Relaxed structures: YB2

In YB2, a fraction x of the Y atoms was replaced by La. Every composition used one cell of 9 atoms with 3 of these sites, and the atoms and the lattice relaxed.

YB2 (P6/mmm), relaxed in PBEsol (VASP):
{"group": "P6/mmm", "cell": {"a": 3.274, "c": 3.821}, "sites": [["B", "2d", "1/3", "2/3", 0.5], ["Y", "1a", 0, 0, 0]]}

YB2 (P6/mmm), relaxed in AM05 (Quantum ESPRESSO):
{"group": "P6/mmm", "cell": {"a": 3.269, "c": 3.819}, "sites": [["B", "2d", "1/3", "2/3", 0.5], ["Y", "1a", 0, 0, 0]]}

YB2 (P6/mmm), relaxed in r2SCAN-L (VASP):
{"group": "P6/mmm", "cell": {"a": 3.295, "c": 3.846}, "sites": [["B", "2d", "1/3", "2/3", 0.5], ["Y", "1a", 0, 0, 0]]}

YB2 (P6/mmm), relaxed in HSEsol (VASP):
{"group": "P6/mmm", "cell": {"a": 3.273, "c": 3.818}, "sites": [["B", "2d", "1/3", "2/3", 0.5], ["Y", "1a", 0, 0, 0]]}

YB2 (P6/mmm), relaxed in HSE06 (VASP):
{"group": "P6/mmm", "cell": {"a": 3.288, "c": 3.841}, "sites": [["B", "2d", "1/3", "2/3", 0.5], ["Y", "1a", 0, 0, 0]]}

YB2 (P6/mmm), relaxed in vdW-DF-C09 (SIESTA):
{"group": "P6/mmm", "cell": {"a": 3.289, "c": 3.812}, "sites": [["B", "2d", "1/3", "2/3", 0.5], ["Y", "1a", 0, 0, 0]]}

LaY2B6 (R-3m), relaxed in AM05 (Quantum ESPRESSO):
{"group": "R-3m", "cell": {"a": 5.704, "c": 11.896}, "sites": [["B", "18g", 0, 0.3191, 0.5], ["La", "3a", 0, 0, 0], ["Y", "6c", 0, 0, 0.3264]]}

LaY2B6 (R-3m), relaxed in r2SCAN-L (VASP):
{"group": "R-3m", "cell": {"a": 5.809, "c": 11.911}, "sites": [["B", "18g", 0, 0.31, 0.5], ["La", "3a", 0, 0, 0], ["Y", "6c", 0, 0, 0.3238]]}

LaY2B6 (R-3m), relaxed in HSEsol (VASP):
{"group": "R-3m", "cell": {"a": 5.722, "c": 11.907}, "sites": [["B", "18g", 0, 0.3194, 0.5], ["La", "3a", 0, 0, 0], ["Y", "6c", 0, 0, 0.327]]}

LaY2B6 (R-3m), relaxed in HSE06 (VASP):
{"group": "R-3m", "cell": {"a": 5.758, "c": 11.956}, "sites": [["B", "18g", 0, 0.318, 0.5], ["La", "3a", 0, 0, 0], ["Y", "6c", 0, 0, 0.3266]]}

LaY2B6 (R-3m), relaxed in vdW-DF-C09 (SIESTA):
{"group": "R-3m", "cell": {"a": 5.742, "c": 11.873}, "sites": [["B", "18g", 0, 0.3205, 0.5], ["La", "3a", 0, 0, 0], ["Y", "6c", 0, 0, 0.3272]]}

La2YB6 (R-3m), relaxed in r2SCAN (VASP):
{"group": "R-3m", "cell": {"a": 5.775, "c": 12.54}, "sites": [["B", "18g", 0, 0.3441, 0.5], ["La", "6c", 0, 0, 0.3393], ["Y", "3a", 0, 0, 0]]}

LaB2 (P6/mmm), relaxed in PBEsol (VASP):
{"group": "P6/mmm", "cell": {"a": 3.286, "c": 4.275}, "sites": [["B", "2d", "1/3", "2/3", 0.5], ["La", "1a", 0, 0, 0]]}

LaB2 (P6/mmm), relaxed in r2SCAN (VASP):
{"group": "P6/mmm", "cell": {"a": 3.323, "c": 4.333}, "sites": [["B", "2d", "1/3", "2/3", 0.5], ["La", "1a", 0, 0, 0]]}

LaB2 (P6/mmm), relaxed in r2SCAN-L (VASP):
{"group": "P6/mmm", "cell": {"a": 3.327, "c": 4.318}, "sites": [["B", "2d", "1/3", "2/3", 0.5], ["La", "1a", 0, 0, 0]]}

LaB2 (P6/mmm), relaxed in HSE06 (VASP):
{"group": "P6/mmm", "cell": {"a": 3.331, "c": 4.283}, "sites": [["B", "2d", "1/3", "2/3", 0.5], ["La", "1a", 0, 0, 0]]}
